Relaxed structures: FePtNi2

A uniaxial stress strained FePtNi2 along [0001]. Positive strain is tensile. The atoms and the rest of the lattice relaxed, so that the only stress is the imposed one.

FePtNi2 (R-3m), -1% uniaxial strain along [0001], spin-polarized, relaxed in PBEsol (VASP):
{"group": "R-3m", "cell": {"a": 2.614, "c": 24.388}, "sites": [["Fe", "3a", 0, 0, 0], ["Ni", "6c", 0, 0, 0.2553], ["Pt", "3b", 0, 0, 0.5]]}

FePtNi2 (R-3m), -0.5% uniaxial strain along [0001], spin-polarized, relaxed in PBEsol (VASP):
{"group": "R-3m", "cell": {"a": 2.61, "c": 24.511}, "sites": [["Fe", "3a", 0, 0, 0], ["Ni", "6c", 0, 0, 0.2553], ["Pt", "3b", 0, 0, 0.5]]}

FePtNi2 (R-3m), +0.5% uniaxial strain along [0001], spin-polarized, relaxed in PBEsol (VASP):
{"group": "R-3m", "cell": {"a": 2.603, "c": 24.758}, "sites": [["Fe", "3a", 0, 0, 0], ["Ni", "6c", 0, 0, 0.2552], ["Pt", "3b", 0, 0, 0.5]]}

FePtNi2 (R-3m), +1% uniaxial strain along [0001], spin-polarized, relaxed in PBEsol (VASP):
{"group": "R-3m", "cell": {"a": 2.6, "c": 24.881}, "sites": [["Fe", "3a", 0, 0, 0], ["Ni", "6c", 0, 0, 0.2552], ["Pt", "3b", 0, 0, 0.5]]}

FePtNi2 (R-3m), +1% uniaxial strain along [0001], other dimensions held, spin-polarized, relaxed in PBEsol (VASP):
{"group": "R-3m", "cell": {"a": 2.607, "c": 24.881}, "sites": [["Fe", "3a", 0, 0, 0], ["Ni", "6c", 0, 0, 0.2552], ["Pt", "3b", 0, 0, 0.5]]}
